Relaxed structures: MoCo3

Films of MoCo3 with (100) faces were cut to different thicknesses. Each has the bulk's composition, and bare surfaces. Indices refer to the conventional cell of the ordered crystal (Pmmn). On the hexagonal axes of the simpler crystal in which Co and Mo aren't told apart, (100) is of the type {0001}. The in-plane lattice was held at the bulk's, and all atoms relaxed.

MoCo3 (Pmmn), spin-polarized, relaxed in r2SCAN:
{"group": "Pmmn", "origin": 2, "cell": {"a": 4.085, "b": 5.069, "c": 4.399}, "sites": [["Co", "2b", 0.25, 0.75, 0.1833], ["Co", "4e", 0.25, 0.0012, 0.6658], ["Mo", "2a", 0.25, 0.25, 0.1614]]}

The (100) surface of MoCo3 (Pmmn), 4.0 Å film, spin-polarized, relaxed in r2SCAN (doubtful):
8
Lattice="5.0689 0 0 0 4.3994 0 0 0 15.0124" pbc="T T F"
Co 0 0.777 6.545
Co 1.229 2.928 6.508
Co 3.84 2.928 6.508
Mo 2.534 0.7 6.559
Co 1.305 1.471 8.504
Co 3.764 1.471 8.504
Co 2.534 3.622 8.467
Mo 0 3.699 8.454

The (100) surface of MoCo3 (Pmmn), 4.0 Å film, spin-polarized, relaxed in PBEsol:
8
Lattice="5.0429 0 0 0 4.3929 0 0 0 15.0124" pbc="T T F"
Co 1.217 2.926 6.546
Co 3.826 2.926 6.546
Co 0 0.747 6.551
Mo 2.521 0.687 6.56
Co 1.305 1.467 8.466
Co 3.738 1.467 8.466
Co 2.521 3.646 8.461
Mo 0 3.706 8.452

The (100) surface of MoCo3 (Pmmn), 6.0 Å film, spin-polarized, relaxed in r2SCAN (doubtful):
12
Lattice="5.0689 0 0 0 4.3994 0 0 0 17.0249" pbc="T T F"
Mo 2.534 0.71 6.548
Co 0 0.779 6.481
Co 1.235 2.926 6.509
Co 3.834 2.926 6.509
Co 1.272 1.464 8.512
Co 3.797 1.464 8.512
Co 2.534 3.642 8.512
Mo 0 3.705 8.512
Mo 2.534 0.71 10.477
Co 0 0.779 10.544
Co 1.235 2.926 10.516
Co 3.834 2.926 10.516

The (100) surface of MoCo3 (Pmmn), 6.0 Å film, spin-polarized, relaxed in PBEsol:
12
Lattice="5.0429 0 0 0 4.3929 0 0 0 17.0249" pbc="T T F"
Co 0 0.766 6.517
Co 1.22 2.931 6.547
Co 3.823 2.931 6.547
Mo 2.521 0.722 6.561
Co 1.262 1.456 8.512
Co 3.781 1.456 8.512
Co 2.521 3.622 8.512
Mo 0 3.687 8.512
Mo 2.521 0.722 10.464
Co 0 0.766 10.508
Co 1.22 2.931 10.478
Co 3.823 2.931 10.478

The (100) surface of MoCo3 (Pmmn), 8.0 Å film, spin-polarized, relaxed in r2SCAN (doubtful):
16
Lattice="5.0689 0 0 0 4.3994 0 0 0 19.0373" pbc="T T F"
Co 1.223 3.001 6.429
Co 3.846 3.001 6.429
Mo 2.534 0.81 6.542
Co 0 0.861 6.504
Co 2.534 3.612 8.433
Co 1.268 1.463 8.506
Co 3.801 1.463 8.506
Mo 0 3.696 8.481
Co 1.266 2.936 10.531
Co 3.803 2.936 10.531
Mo 2.534 0.703 10.557
Co 0 0.787 10.604
Co 2.534 3.538 12.534
Mo 0 3.589 12.495
Co 1.311 1.398 12.608
Co 3.758 1.398 12.608

The (100) surface of MoCo3 (Pmmn), 8.0 Å film, spin-polarized, relaxed in PBEsol:
16
Lattice="5.0429 0 0 0 4.3929 0 0 0 19.0373" pbc="T T F"
Co 0 0.751 6.514
Co 1.217 2.926 6.535
Co 3.826 2.926 6.535
Mo 2.521 0.709 6.567
Co 1.259 1.461 8.51
Co 3.784 1.461 8.51
Co 2.521 3.612 8.477
Mo 0 3.686 8.495
Mo 2.521 0.707 10.542
Co 1.263 2.932 10.527
Co 3.78 2.932 10.527
Co 0 0.781 10.56
Co 1.305 1.467 12.503
Co 3.738 1.467 12.503
Co 2.521 3.642 12.524
Mo 0 3.684 12.47
